Relaxed structures: PtSi

The amount of Pd in PtSi was varied, by putting it in place of one Pt atom in cells of 32, 16 and 8 atoms. In each cell the atoms and the lattice relaxed.

PtSi (Pnma), relaxed in r2SCAN (GPAW):
{"group": "Pnma", "cell": {"a": 5.634, "b": 3.613, "c": 5.961}, "sites": [["Pt", "4c", 0.0074, 0.75, 0.1936], ["Si", "4c", 0.1777, 0.25, 0.4177]]}

Pd substituting for Pt in PtSi (Pnma), 6.25% Pd, relaxed in PBEsol (VASP):
32
Lattice="-5.5749 0 -5.9247 5.5776 0 -5.9273 5.5763 -7.2006 -0.0013" pbc="T T T"
Pt 0.01 -0.899 -10.72
Pt 2.799 -4.492 -10.011
Si 6.575 -6.301 -9.396
Si 0.992 -2.695 -9.387
Si 4.59 -4.502 -8.393
Si -0.986 -0.898 -8.392
Pd 8.371 -6.301 -7.773
Pt 2.783 -6.301 -7.742
Pt 2.776 -2.663 -7.746
Pt 5.597 -6.301 -7.074
Pt -0.011 -2.699 -7.064
Pt 5.565 -2.701 -7.066
Si 1.799 -4.49 -6.43
Si 7.368 -4.524 -6.417
Si -3.778 -0.911 -6.429
Si 1.792 -0.876 -6.415
Si 3.787 -6.301 -5.433
Si 9.348 -6.301 -5.435
Si -1.796 -2.701 -5.425
Si 3.78 -2.7 -5.426
Pt 0.008 -4.501 -4.794
Pt 5.584 -4.498 -4.788
Pt 0.008 -0.902 -4.787
Pt 2.798 -4.512 -4.106
Pt -2.779 -0.889 -4.105
Pt 2.797 -0.908 -4.085
Si 6.569 -6.301 -3.455
Si 0.991 -2.705 -3.461
Si 4.589 -4.497 -2.468
Si -0.987 -0.904 -2.466
Pt 2.774 -2.738 -1.82
Pt 5.55 -6.301 -1.146

Pd substituting for Pt in PtSi (Pnma), 12.5% Pd, relaxed in PBEsol (VASP):
16
Lattice="-5.5715 3.5966 0.002 5.5715 3.5966 -0.002 0.0021 3.5966 -5.9262" pbc="T T T"
Si -1.806 4.496 -5.437
Si -1.785 8.092 -5.422
Pt 0.004 6.294 -4.792
Pt 0.004 9.891 -4.792
Pt -2.78 6.298 -4.089
Pt 2.792 6.29 -4.09
Si 0.999 4.496 -3.468
Si 0.989 8.092 -3.454
Si -0.983 2.707 -2.467
Si -0.983 6.284 -2.467
Pt -2.798 4.496 -1.807
Pd 2.794 4.496 -1.843
Pt -0.029 0.899 -1.143
Pt 0.021 4.496 -1.149
Si 1.789 2.711 -0.496
Si 1.789 6.281 -0.496

Pd substituting for Pt in PtSi (Pnma), 25% Pd, relaxed in PBEsol (VASP):
8
Lattice="0 -3.5861 0 -5.5615 0 0.0044 0.0047 0 -5.9384" pbc="T T T"
Si -1.791 -2.69 -5.444
Pt -0.001 -0.897 -4.805
Pt -2.778 -0.897 -4.086
Si -4.565 -2.69 -3.46
Si -0.975 -0.897 -2.476
Pd -2.774 -2.69 -1.827
Pt -5.559 -2.69 -1.149
Si -3.783 -0.897 -0.489

Pd substituting for Pt in PtSi (Pnma), 25% Pd, relaxed in r2SCAN (GPAW):
8
Lattice="0 -3.5902 0 -5.6112 0 0.0047 0.005 0 -5.9935" pbc="T T T"
Si -1.803 -2.693 -5.505
Pt -5.589 -0.898 -4.835
Pt -2.776 -0.898 -4.133
Si -4.604 -2.693 -3.483
Si -0.983 -0.898 -2.513
Pd -2.826 -2.693 -1.832
Pt -0.023 -2.693 -1.178
Si -3.822 -0.898 -0.477
